K2ThSb2 (P-3m1)

K2ThSb2 was modelled from Na2ThP2 (P-3m1) by replacing P by Sb, then replacing Na by K.

How was it computed?
r2SCAN: meta-GGA DFT (our DFT code), gave the structure
HSE06: hybrid DFT (our DFT code), relaxed for itself
PBEsol: plane-wave DFT (our DFT code), relaxed for itself
r2SCAN+D3(BJ)-ATM+SOC: meta-GGA DFT (our DFT code), relaxed for itself

Computing times, on virtual CPUs of a shared AMD EPYC server
Method | k-points | One run
r2SCAN (our DFT code) | 6×6×3 | 26 s on 1 CPU
r2SCAN (VASP) | 6×6×3 | not given
PBEsol (our DFT code) | 6×6×3 | 17 s on 1 CPU
r2SCAN+D3(BJ)-ATM+SOC (our DFT code) | 6×6×3 | 48 s on 1 CPU
MS1 (VASP) | 6×6×3 | not given
HSE06 (our DFT code) | 6×6×3 | 46 s on 2 CPUs
HISS+SOC (our DFT code) | 6×6×3 | 1.9 min on 8 CPUs
One run is the wall time to compute the 5-atom cell from scratch, at fixed geometry with those k-points, plus any analysis of its bands, orbitals and charges, which differs between methods.

Where are the atoms?
The crystal is trigonal (P-3m1). Its primitive cell in extended XYZ format, in Å:
5
Lattice="0 2.4594 -4.2599 0 2.4594 4.2599 9.0644 0 0" pbc="T T T"
K 3.398 2.459 1.42
K 5.666 2.459 -1.42
Sb 7.448 2.459 1.42
Sb 1.616 2.459 -1.42
Th 0 0 0

Th has 6 Sb at 3.27 Å.

What does the calculation predict?
Property | r2SCAN | HSE06 | PBEsol | r2SCAN+D3(BJ)-ATM+SOC
Band gap (eV) | 1.16 | 1.23 | 0.82 | 0.97
Formation energy (eV/atom) | −0.753 | −0.686 | −0.532 | −0.752
Volume per atom (Å³) | 37.99 | 38.18 | 36.96 | 37.04
Bulk modulus (GPa) | n/a | 19 | 19 | n/a
Harmonic-mean electron mass (m_e) | 0.669 | n/a | 0.561 | n/a
Harmonic-mean hole mass (m_e) | 0.49 | 0.38 | n/a | 0.45
Shear modulus (GPa) | n/a | 13 | 12 | n/a
Debye temperature from elasticity (K) | n/a | 160 | 155 | n/a
Highest TO phonon at Γ (cm⁻¹) | 144 | 145 | 143 | n/a

In r2SCAN the gap is indirect; the valence edge is mainly Sb p and Th f.

What is known of its stability?
At 0 K, r2SCAN finds no imaginary vibration at the zone centre.